Relaxed structures from a DFT study of Ta on Zn's site in ZnInGaO4 (R3m)

They can include metastable forms and reference structures, such as a clean host or a free molecule. Learned potentials proposed many of the starting structures, and made any amorphous part.

A periodic cell (Ga9In9O36TaZn8, charge +3), relaxed in r2SCAN:
63
Lattice="-4.966 -8.6013 0 4.966 -8.6013 0 -1.6553 -4.7785 8.5883" pbc="T T T"
Zn -0.014 -11.462 0.009
Ta -4.962 -8.606 0.031
Zn -3.226 -5.68 0.009
Zn -1.66 -2.969 0.01
O -0.007 -15.377 0.437
O 3.381 -9.508 0.433
O -3.374 -9.52 0.452
O 1.641 -6.682 0.547
O -1.654 -12.409 0.566
O 1.634 -12.413 0.567
O -0.013 -9.568 0.566
O -1.637 -6.693 0.56
O 0.011 -3.841 0.56
O 0.007 -17.207 2.322
O -1.611 -14.351 2.407
O 1.617 -14.358 2.437
O 3.312 -11.421 2.433
O 1.691 -8.631 2.406
Ga -1.65 -12.42 2.534
Ga 1.649 -12.419 2.53
O 0.004 -11.47 2.549
O -3.312 -11.422 2.462
Ga -0.001 -9.562 2.534
O -1.695 -8.623 2.463
Ga -1.656 -6.697 2.524
Ga 1.673 -6.7 2.506
Ga 0.006 -3.818 2.524
Ga -0.009 -15.27 2.646
Ga 3.288 -9.558 2.647
O 0.007 -5.738 2.565
Ga -3.29 -9.568 2.693
O -3.249 -15.328 4.436
O -1.614 -18.109 4.512
O -0.022 -15.353 4.512
O -1.685 -12.451 4.468
O 1.712 -12.457 4.478
O -5 -12.403 4.478
O 0.008 -9.517 4.469
O -1.69 -6.671 4.479
O -3.362 -9.527 4.557
In 0.049 -5.762 5.396
In 1.612 -14.358 5.512
In -0.004 -11.465 5.497
In 3.309 -11.42 5.512
In -1.671 -14.337 5.583
In -3.318 -11.479 5.582
In -1.65 -8.589 5.583
In 1.649 -8.587 5.585
In -0.009 -17.197 5.704
O -1.68 -16.232 6.647
O -3.364 -13.398 6.602
O 0.014 -13.374 6.597
O -1.651 -10.515 6.588
O 1.659 -10.528 6.598
O -0.01 -7.588 6.604
O -4.992 -10.549 6.654
O -3.293 -7.604 6.655
O -1.648 -4.783 6.734
Zn -3.225 -13.347 8.55
Zn -0.109 -13.334 8.55
Zn -1.653 -10.517 8.546
Zn 1.562 -10.442 8.551
Zn 0.012 -7.739 8.551

A periodic cell (Ga25In25O100TaZn24, charge +3), relaxed in r2SCAN:
175
Lattice="-8.2766 -4.7785 8.5883 0 9.557 8.5883 -8.2766 4.7785 -8.5883" pbc="T T T"
Ta -8.276 4.781 -8.567
O -8.273 4.78 -6.253
Ga -9.949 3.814 -5.88
Ga -6.6 3.813 -5.877
Ga -8.275 6.714 -5.879
O -9.881 3.854 -4.021
O -6.672 3.854 -4.019
O -8.276 6.633 -4.021
In -13.233 1.92 -3.054
In -3.321 1.919 -3.052
In -8.278 10.503 -3.054
In -9.928 1.903 -2.965
In -6.627 1.902 -2.964
In -11.595 4.791 -2.966
In -4.959 4.792 -2.964
In -9.944 7.65 -2.965
In -6.61 7.65 -2.965
In -8.277 4.781 -2.826
O -11.6 2.863 -1.953
O -4.954 2.863 -1.952
O -8.278 8.618 -1.952
O -8.278 2.84 -1.905
O -9.958 5.752 -1.906
O -6.596 5.752 -1.905
Zn -13.119 0.037 -0.046
Zn -3.434 0.037 -0.042
Zn -11.575 2.877 0.021
Zn -4.98 2.877 0.021
Zn -14.805 2.959 -0.046
Zn -1.747 2.96 -0.044
Zn -8.278 8.589 0.022
Zn -9.963 11.344 -0.046
Zn -6.589 11.345 -0.047
Zn -8.277 2.855 0.07
Zn -9.945 5.744 0.07
Zn -6.61 5.744 0.07
O -13.263 1.901 0.559
O -9.948 1.893 0.569
O -6.606 1.893 0.569
O -3.29 1.903 0.56
O -11.614 4.778 0.569
O -8.278 4.781 0.564
O -4.941 4.778 0.569
O -9.944 7.672 0.569
O -6.612 7.672 0.569
O -8.276 10.539 0.559
O -13.293 -0.03 2.448
O -3.259 -0.03 2.447
O -14.949 2.842 2.446
O -1.602 2.841 2.448
O -9.934 11.529 2.446
O -6.619 11.53 2.448
Ga -11.587 -0.966 2.539
Ga -4.966 -0.966 2.538
Ga -8.277 -0.949 2.523
O -9.944 -0.007 2.514
O -6.609 -0.007 2.513
Ga -13.258 1.904 2.54
Ga -9.94 1.908 2.535
Ga -6.614 1.908 2.535
Ga -3.295 1.904 2.541
O -11.612 2.854 2.506
O -8.277 2.861 2.497
O -4.941 2.854 2.507
Ga -14.907 4.787 2.538
Ga -11.595 4.776 2.535
Ga -8.277 4.78 2.535
Ga -4.958 4.776 2.535
Ga -1.645 4.786 2.539
O -13.255 5.729 2.513
O -9.939 5.74 2.496
O -6.615 5.74 2.497
O -3.297 5.73 2.514
Ga -13.237 7.644 2.524
Ga -3.316 7.644 2.523
Ga -9.933 7.656 2.535
Ga -6.621 7.656 2.535
O -11.588 8.618 2.513
O -8.277 8.632 2.506
O -4.965 8.618 2.514
Ga -11.597 10.52 2.538
Ga -8.276 10.532 2.541
Ga -4.956 10.52 2.539
O -11.62 -0.934 4.485
O -8.277 -0.903 4.47
O -4.934 -0.933 4.484
O -13.279 1.894 4.479
O -9.94 1.921 4.476
O -6.616 1.921 4.476
O -3.276 1.894 4.48
O -14.899 4.744 4.484
O -1.657 4.743 4.484
O -11.586 4.772 4.476
O -8.278 4.781 4.473
O -4.97 4.772 4.476
O -13.201 7.624 4.471
O -3.355 7.623 4.47
O -9.924 7.651 4.476
O -6.632 7.651 4.476
O -11.556 10.534 4.484
O -4.999 10.533 4.485
O -8.278 10.556 4.479
In -8.278 -2.798 5.461
In -9.938 0.024 5.547
In -6.616 0.026 5.547
In -11.588 2.871 5.548
In -8.278 2.876 5.55
In -4.969 2.871 5.548
In -13.228 5.721 5.546
In -9.929 5.734 5.55
In -6.628 5.734 5.55
In -3.329 5.72 5.547
In -14.842 8.571 5.463
In -11.566 8.599 5.546
In -8.278 8.603 5.548
In -4.988 8.598 5.548
In -1.715 8.571 5.462
O -9.918 -1.917 6.6
O -6.635 -1.915 6.597
O -11.576 0.969 6.63
O -8.277 0.962 6.611
O -4.978 0.969 6.629
O -13.23 3.831 6.63
O -9.934 3.826 6.61
O -6.623 3.826 6.61
O -3.326 3.83 6.63
O -14.9 6.707 6.597
O -11.586 6.692 6.611
O -8.279 6.693 6.61
O -4.97 6.69 6.611
O -1.657 6.707 6.598
O -9.931 9.545 6.63
O -6.625 9.544 6.63
O -13.257 9.554 6.598
O -3.297 9.551 6.601
Zn -11.582 0.98 8.599
Zn -8.277 0.998 8.567
Zn -4.973 0.98 8.599
Zn -13.221 3.821 8.6
Zn -9.925 3.829 8.566
Zn -6.63 3.829 8.565
Zn -3.334 3.821 8.6
Zn -11.552 6.672 8.567
Zn -8.277 6.682 8.566
Zn -5.003 6.672 8.567
Zn -9.917 9.543 8.599
Zn -6.638 9.543 8.6
O -8.276 -2.94 9.013
O -14.962 8.641 9.007
O -1.589 8.641 9.012
O -9.91 0.017 9.16
O -6.644 0.017 9.159
O -11.568 2.881 9.16
O -8.277 2.886 9.168
O -4.988 2.882 9.161
O -13.219 5.749 9.16
O -9.918 5.728 9.167
O -6.636 5.727 9.168
O -3.335 5.749 9.159
O -11.586 8.577 9.159
O -8.277 8.58 9.159
O -4.968 8.577 9.159
O -8.276 0.974 11.144
Ga -8.277 2.878 11.119
Ga -9.923 5.731 11.119
Ga -6.63 5.731 11.119
O -11.573 6.683 11.144
O -4.98 6.683 11.143
O -9.934 3.823 11.163
O -6.619 3.823 11.167
O -8.276 6.693 11.163
O -8.278 2.897 13.107
O -9.91 5.724 13.106
O -6.646 5.724 13.107
O -8.278 4.783 15.317

A periodic cell (Ga9In9O36TaZn8, charge +3), relaxed in HSE06:
63
Lattice="-4.966 -8.6013 0 4.966 -8.6013 0 -1.6553 -4.7785 8.5883" pbc="T T T"
Zn -0.014 -11.461 0.003
Ta -4.959 -8.606 0.027
Zn -3.227 -5.68 0.003
Zn -1.661 -2.967 0.003
O -0.006 -15.382 0.429
O -3.378 -9.518 0.434
O 3.386 -9.506 0.426
O 1.645 -6.685 0.549
O -1.659 -12.412 0.569
O 1.639 -12.416 0.573
O -0.013 -9.561 0.569
O -1.642 -6.693 0.568
O 0.009 -3.835 0.568
O 0.007 -17.207 2.321
O -1.608 -14.354 2.423
O 3.31 -11.418 2.449
O 1.696 -8.633 2.423
O 1.611 -14.359 2.451
Ga -1.65 -12.42 2.535
Ga 1.647 -12.419 2.534
O 0.005 -11.47 2.548
O -3.315 -11.421 2.474
Ga -0.001 -9.563 2.535
O -1.698 -8.621 2.475
Ga -1.658 -6.694 2.53
Ga 1.672 -6.7 2.504
Ga 0.002 -3.818 2.53
O 0.006 -5.738 2.564
Ga -0.008 -15.271 2.66
Ga -3.289 -9.569 2.697
Ga 3.29 -9.56 2.662
O -3.254 -15.324 4.436
O -1.613 -18.113 4.519
O -0.018 -15.351 4.518
O 1.71 -12.455 4.486
O -5.002 -12.41 4.488
O -1.681 -12.446 4.468
O 0.007 -9.524 4.468
O -1.685 -6.666 4.488
O -3.359 -9.53 4.554
In 0.053 -5.765 5.404
In 1.612 -14.359 5.515
In -0.008 -11.463 5.5
In 3.309 -11.419 5.515
In -1.668 -14.336 5.574
In -3.315 -11.478 5.578
In -1.649 -8.592 5.578
In 1.649 -8.59 5.574
In -0.006 -17.199 5.698
O -1.679 -16.232 6.632
O -3.353 -13.396 6.586
O 0.009 -13.373 6.583
O -4.986 -10.544 6.641
O -1.653 -10.513 6.588
O 1.654 -10.523 6.584
O -3.292 -7.612 6.641
O -0.006 -7.6 6.587
O -1.654 -4.779 6.734
Zn -3.227 -13.343 8.541
Zn -0.106 -13.334 8.542
Zn 1.562 -10.445 8.543
Zn 0.009 -7.738 8.542
Zn -1.655 -10.514 8.554

A periodic cell (Ga9In9O36TaZn8, charge +2, net moment 1 μB), relaxed in HSE06:
63
Lattice="-4.966 -8.6013 0 4.966 -8.6013 0 -1.6553 -4.7785 8.5883" pbc="T T T"
Zn -0.014 -11.461 0.002
Ta -4.958 -8.606 0.028
Zn -3.224 -5.679 0.005
Zn -1.661 -2.971 0.006
O -0.006 -15.378 0.422
O -3.375 -9.52 0.431
O 3.382 -9.509 0.419
O 1.642 -6.683 0.548
O -1.656 -12.41 0.565
O 1.636 -12.414 0.57
O -0.014 -9.564 0.565
O -1.638 -6.691 0.567
O 0.009 -3.839 0.566
O 0.004 -17.205 2.317
O -1.609 -14.352 2.415
O 1.609 -14.358 2.443
O 3.308 -11.416 2.441
O 1.694 -8.633 2.415
Ga -1.651 -12.419 2.534
Ga 1.647 -12.419 2.534
O 0.003 -11.469 2.547
O -3.314 -11.419 2.466
Ga -0.002 -9.562 2.535
O -1.699 -8.622 2.468
Ga -1.659 -6.694 2.53
Ga 1.672 -6.699 2.506
Ga 0.002 -3.818 2.53
O 0.006 -5.737 2.569
Ga -0.009 -15.27 2.662
Ga -3.291 -9.568 2.697
Ga 3.288 -9.559 2.664
O -3.25 -15.326 4.437
O -1.613 -18.112 4.52
O -0.019 -15.351 4.519
O 1.712 -12.456 4.486
O -5.002 -12.407 4.487
O -1.683 -12.448 4.468
O 0.007 -9.521 4.469
O -1.688 -6.667 4.487
O -3.36 -9.529 4.555
In 0.054 -5.766 5.403
In 1.611 -14.36 5.519
In -0.007 -11.464 5.502
In 3.31 -11.418 5.52
In -1.668 -14.335 5.58
In -3.315 -11.478 5.582
In -1.649 -8.592 5.583
In 1.649 -8.591 5.581
In -0.005 -17.199 5.703
O -1.678 -16.233 6.634
O -3.353 -13.397 6.588
O 0.011 -13.374 6.587
O -4.985 -10.544 6.645
O -1.651 -10.515 6.586
O 1.656 -10.525 6.588
O -3.292 -7.613 6.645
O -0.005 -7.599 6.589
O -1.647 -4.784 6.74
Zn -3.225 -13.341 8.541
Zn -0.108 -13.333 8.545
Zn -1.654 -10.515 8.549
Zn 1.56 -10.444 8.546
Zn 0.008 -7.741 8.542

A periodic cell (Ga9In9O36TaZn8, charge +3), relaxed in DD-RSH-CAM:
63
Lattice="-4.966 -8.6013 0 4.966 -8.6013 0 -1.6553 -4.7785 8.5883" pbc="T T T"
Zn -0.013 -11.461 0.004
Ta -4.962 -8.605 0.034
Zn -3.228 -5.681 0.004
Zn -1.661 -2.966 0.004
O -0.005 -15.39 0.437
O -3.386 -9.513 0.439
O 3.394 -9.503 0.435
O -1.659 -12.413 0.577
O 1.642 -12.417 0.581
O -0.012 -9.56 0.576
O -1.643 -6.693 0.578
O 1.645 -6.685 0.558
O 0.008 -3.834 0.578
O 0.006 -17.206 2.324
O -1.607 -14.355 2.426
O 1.697 -8.633 2.426
O 1.61 -14.36 2.453
Ga -1.649 -12.42 2.536
Ga 1.647 -12.419 2.537
O 0.005 -11.471 2.544
O -3.315 -11.42 2.476
O 3.309 -11.417 2.451
Ga 0 -9.565 2.536
O -1.699 -8.621 2.478
Ga -1.659 -6.693 2.534
Ga 1.672 -6.7 2.507
Ga 0.001 -3.818 2.533
O 0.006 -5.738 2.562
Ga -0.008 -15.27 2.664
Ga -3.289 -9.57 2.7
Ga 3.289 -9.561 2.665
O -3.257 -15.323 4.435
O -1.615 -18.116 4.517
O -0.017 -15.348 4.516
O 1.711 -12.456 4.487
O -5.005 -12.414 4.49
O -1.679 -12.445 4.466
O 0.006 -9.526 4.466
O -1.684 -6.662 4.49
O -3.357 -9.531 4.551
In 0.057 -5.767 5.404
In 1.608 -14.36 5.512
In -0.009 -11.463 5.497
In 3.309 -11.415 5.512
In -1.669 -14.336 5.565
In -3.314 -11.478 5.571
In -1.648 -8.593 5.571
In 1.649 -8.589 5.566
In -0.007 -17.198 5.685
O -1.677 -16.233 6.619
O -3.348 -13.394 6.576
O 0.005 -13.374 6.573
O -4.984 -10.54 6.629
O -1.654 -10.513 6.577
O 1.654 -10.52 6.574
O -3.295 -7.616 6.629
O -0.006 -7.605 6.576
O -1.658 -4.776 6.745
Zn -3.228 -13.342 8.544
Zn -0.104 -13.334 8.546
Zn 1.563 -10.447 8.547
Zn 0.009 -7.737 8.545
Zn -1.655 -10.514 8.557

A periodic cell (Ga9In9O36TaZn8, charge +2, net moment 1 μB), relaxed in DD-RSH-CAM:
63
Lattice="-4.966 -8.6013 0 4.966 -8.6013 0 -1.6553 -4.7785 8.5883" pbc="T T T"
Zn -0.013 -11.461 0.002
Ta -4.96 -8.605 0.037
Zn -3.224 -5.679 0.006
Zn -1.66 -2.97 0.007
O -0.004 -15.385 0.432
O -3.383 -9.515 0.438
O 3.389 -9.507 0.429
O -1.657 -12.411 0.573
O 1.639 -12.416 0.579
O -0.013 -9.563 0.573
O -1.639 -6.691 0.577
O 1.642 -6.683 0.558
O 0.009 -3.838 0.577
O 0.003 -17.205 2.321
O -1.608 -14.353 2.419
O 1.609 -14.358 2.446
O 3.307 -11.416 2.443
O 1.694 -8.633 2.419
Ga -1.65 -12.419 2.535
Ga 1.647 -12.419 2.537
O 0.004 -11.47 2.543
O -3.315 -11.419 2.469
Ga -0.002 -9.563 2.536
O -1.7 -8.622 2.471
Ga -1.659 -6.693 2.534
Ga 1.671 -6.699 2.508
Ga 0.001 -3.818 2.534
O 0.005 -5.737 2.566
Ga -0.009 -15.269 2.665
Ga -3.291 -9.568 2.699
Ga 3.287 -9.56 2.666
O -3.254 -15.325 4.437
O -1.616 -18.115 4.517
O -0.018 -15.348 4.516
O 1.713 -12.457 4.486
O -5.005 -12.411 4.489
O -1.681 -12.446 4.465
O -3.358 -9.531 4.55
O 0.007 -9.524 4.466
O -1.686 -6.663 4.489
In 0.058 -5.768 5.406
In 1.607 -14.362 5.516
In -0.008 -11.464 5.5
In 3.31 -11.414 5.517
In -1.668 -14.335 5.571
In -3.314 -11.478 5.575
In -1.649 -8.593 5.576
In 1.649 -8.59 5.572
In -0.006 -17.199 5.688
O -1.676 -16.234 6.62
O -3.347 -13.395 6.578
O 0.008 -13.376 6.577
O -4.983 -10.539 6.633
O -1.653 -10.514 6.576
O 1.656 -10.521 6.578
O -3.296 -7.618 6.633
O -0.005 -7.606 6.579
O -1.652 -4.781 6.751
Zn -3.225 -13.34 8.544
Zn -0.106 -13.333 8.548
Zn 1.561 -10.445 8.549
Zn 0.008 -7.74 8.545
Zn -1.654 -10.514 8.552
